Relaxed structures: Hf3Te2

In Hf3Te2, a fraction x of the Te atoms was replaced by Se. Every composition used one cell of 10 atoms with 4 of these sites, and the atoms and the lattice relaxed.

Hf6Te3Se (Amm2), relaxed in rVV10 (our DFT code):
{"group": "Amm2", "cell": {"a": 5.206, "b": 5.206, "c": 18.381}, "sites": [["Hf", "2a", 0, 0, 0.0003], ["Hf", "2a", 0, 0, 0.4033], ["Hf", "2a", 0, 0, 0.5927], ["Hf", "2b", 0.5, 0, 0.0918], ["Hf", "2b", 0.5, 0, 0.4986], ["Hf", "2b", 0.5, 0, 0.9034], ["Se", "2a", 0, 0, 0.846], ["Te", "2a", 0, 0, 0.1681], ["Te", "2b", 0.5, 0, 0.3282], ["Te", "2b", 0.5, 0, 0.6677]]}

Hf6Te3Se (Amm2), relaxed in SCAN+rVV10 (VASP):
{"group": "Amm2", "cell": {"a": 5.121, "b": 5.119, "c": 18.196}, "sites": [["Hf", "2a", 0, 0, 0.0004], ["Hf", "2a", 0, 0, 0.4036], ["Hf", "2a", 0, 0, 0.5921], ["Hf", "2b", 0.5, 0, 0.0914], ["Hf", "2b", 0.5, 0, 0.4986], ["Hf", "2b", 0.5, 0, 0.9037], ["Se", "2a", 0, 0, 0.8484], ["Te", "2a", 0, 0, 0.166], ["Te", "2b", 0.5, 0, 0.3301], ["Te", "2b", 0.5, 0, 0.6656]]}

Hf6Te3Se (Amm2), relaxed in HSE06+D3(BJ) (our DFT code):
{"group": "Amm2", "cell": {"a": 5.098, "b": 5.097, "c": 17.054}, "sites": [["Hf", "2a", 0, 0, 0.3945], ["Hf", "2a", 0, 0, 0.6004], ["Hf", "2a", 0, 0, 0], ["Hf", "2b", 0.5, 0, 0.0991], ["Hf", "2b", 0.5, 0, 0.4988], ["Hf", "2b", 0.5, 0, 0.8949], ["Se", "2a", 0, 0, 0.8374], ["Te", "2a", 0, 0, 0.1768], ["Te", "2b", 0.5, 0, 0.3216], ["Te", "2b", 0.5, 0, 0.6765]]}

Hf3TeSe (Cmcm), relaxed in rVV10 (our DFT code):
{"group": "Cmcm", "cell": {"a": 5.141, "b": 18.364, "c": 5.154}, "sites": [["Hf", "4c", 0, 0.1543, 0.25], ["Hf", "4c", 0, 0.2482, 0.75], ["Hf", "4c", 0, 0.3461, 0.25], ["Se", "4c", 0, 0.4038, 0.75], ["Te", "4c", 0, 0.0766, 0.75]]}

Hf3TeSe (Cmcm), relaxed in SCAN+rVV10 (VASP):
{"group": "Cmcm", "cell": {"a": 5.058, "b": 18.151, "c": 5.07}, "sites": [["Hf", "4c", 0, 0.1544, 0.25], ["Hf", "4c", 0, 0.248, 0.75], ["Hf", "4c", 0, 0.346, 0.25], ["Se", "4c", 0, 0.4016, 0.75], ["Te", "4c", 0, 0.0784, 0.75]]}

Hf3TeSe (Cmcm), relaxed in HSE06+D3(BJ) (our DFT code):
{"group": "Cmcm", "cell": {"a": 5.032, "b": 17.009, "c": 5.053}, "sites": [["Hf", "4c", 0, 0.1454, 0.25], ["Hf", "4c", 0, 0.2511, 0.75], ["Hf", "4c", 0, 0.3543, 0.25], ["Se", "4c", 0, 0.0866, 0.75], ["Te", "4c", 0, 0.431, 0.75]]}

Hf6TeSe3 (Amm2), relaxed in rVV10 (our DFT code):
{"group": "Amm2", "cell": {"a": 5.107, "b": 5.106, "c": 17.735}, "sites": [["Hf", "2a", 0, 0, 0.397], ["Hf", "2a", 0, 0, 0.598], ["Hf", "2a", 0, 0, 0.9998], ["Hf", "2b", 0.5, 0, 0.0982], ["Hf", "2b", 0.5, 0, 0.4983], ["Hf", "2b", 0.5, 0, 0.8969], ["Se", "2a", 0, 0, 0.8366], ["Se", "2b", 0.5, 0, 0.3362], ["Se", "2b", 0.5, 0, 0.6595], ["Te", "2a", 0, 0, 0.1794]]}

Hf6TeSe3 (Amm2), relaxed in SCAN+rVV10 (VASP):
{"group": "Amm2", "cell": {"a": 5.023, "b": 5.022, "c": 17.442}, "sites": [["Hf", "2a", 0, 0, 0.0001], ["Hf", "2a", 0, 0, 0.4015], ["Hf", "2a", 0, 0, 0.6038], ["Hf", "2b", 0.5, 0, 0.1038], ["Hf", "2b", 0.5, 0, 0.5016], ["Hf", "2b", 0.5, 0, 0.9013], ["Se", "2a", 0, 0, 0.162], ["Se", "2b", 0.5, 0, 0.3418], ["Se", "2b", 0.5, 0, 0.6625], ["Te", "2a", 0, 0, 0.8217]]}

Hf6TeSe3 (Amm2), relaxed in HSE06+D3(BJ) (our DFT code):
{"group": "Amm2", "cell": {"a": 5.002, "b": 5.001, "c": 16.546}, "sites": [["Hf", "2a", 0, 0, 0.3885], ["Hf", "2a", 0, 0, 0.6054], ["Hf", "2a", 0, 0, 0.9995], ["Hf", "2b", 0.5, 0, 0.1058], ["Hf", "2b", 0.5, 0, 0.4987], ["Hf", "2b", 0.5, 0, 0.888], ["Se", "2a", 0, 0, 0.8296], ["Se", "2b", 0.5, 0, 0.3294], ["Se", "2b", 0.5, 0, 0.6688], ["Te", "2a", 0, 0, 0.1863]]}

Hf3Se2 (I4/mmm), relaxed in r2SCAN+D3(BJ) (our DFT code):
{"group": "I4/mmm", "cell": {"a": 3.539, "c": 16.803}, "sites": [["Hf", "2a", 0, 0, 0], ["Hf", "4e", 0, 0, 0.3928], ["Se", "4e", 0, 0, 0.1691]]}

Hf3Se2 (I4/mmm), relaxed in rVV10 (our DFT code):
{"group": "I4/mmm", "cell": {"a": 3.581, "c": 17.178}, "sites": [["Hf", "2a", 0, 0, 0], ["Hf", "4e", 0, 0, 0.3948], ["Se", "4e", 0, 0, 0.1691]]}

Hf3Se2 (started in I4/mmm), relaxed in SCAN+rVV10 (VASP):
{"group": "Fmmm", "cell": {"a": 4.98, "b": 4.981, "c": 16.953}, "sites": [["Hf", "4b", 0, 0, 0.5], ["Hf", "8i", 0, 0, 0.1051], ["Se", "8i", 0, 0, 0.333]]}

Hf3Se2 (I4/mmm), relaxed in HSE06+D3(BJ) (our DFT code):
{"group": "I4/mmm", "cell": {"a": 3.511, "c": 16.036}, "sites": [["Hf", "2a", 0, 0, 0], ["Hf", "4e", 0, 0, 0.3868], ["Se", "4e", 0, 0, 0.1762]]}
